SnGeSe4 (C2)

SnGeSe4 was built from SnGeSe4 (C2/m; itself made from SnSe2 by substitution) by rearranging the Ge and Sn atoms into a pattern of space group C2.

The geometry is from PBE+D3(BJ) (VASP, 500 eV cutoff) under symmetry constraints. Single-point runs followed with LDA (GPAW).

Computing times, on virtual CPUs of a shared server
Method | k-points | One run
PBE+D3(BJ) (VASP) | 5×5×5 | 4.5 min on 16 CPUs
r2SCAN (VASP) | 5×5×5 | 4.7 min on 16 CPUs
One run is the wall time to compute the 24-atom cell from scratch, at fixed geometry with those k-points, plus any analysis of its bands, orbitals and charges, which differs between methods.

The density of states is a broadened average over interpolated bands, and can be 20% or more from the value at the Fermi level itself. The orbitals' densities at the program's own Fermi level add up to more than the PBE+D3(BJ) density of states. Two such values in three are over 10% too low, and some by half.

data_SnGeSe4
_symmetry_space_group_name_H-M 'C2'
_symmetry_Int_Tables_number 5
_cell_length_a 12.942
_cell_length_b 7.47
_cell_length_c 13.463
_cell_angle_alpha 90
_cell_angle_beta 118.67
_cell_angle_gamma 90
loop_
_atom_site_label
_atom_site_fract_x
_atom_site_fract_y
_atom_site_fract_z
Ge1 0 0.0013 0
Ge2 0 0.2486 0.5
Sn1 0 0.501 0
Sn2 0 0.7493 0.5
Se1 0.237 0.5012 0.1284
Se2 0.2642 0.2489 0.3617
Se3 0.2292 0.9998 0.1256
Se4 0.2272 0.25 0.6341
Se5 0.0129 0.4893 0.366
Se6 0.4787 0.2601 0.13
Se7 0.0142 0.0094 0.3675
Se8 0.0224 0.2413 0.8716
Ge3 0.2501 0.2505 0.0008
Sn3 0.2495 0.4994 0.4992

Property | Method and value
Formation energy (eV/atom) | PBE+D3(BJ) gives −0.241
Volume per atom (Å³) | PBE+D3(BJ) gives 23.79
Density of states within 0.4 eV of E_F (states/eV per atom) | PBE+D3(BJ) gives 0.24, LDA gives 0.28

It has no band gap in PBE+D3(BJ), and the states at the Fermi level are mainly Se p.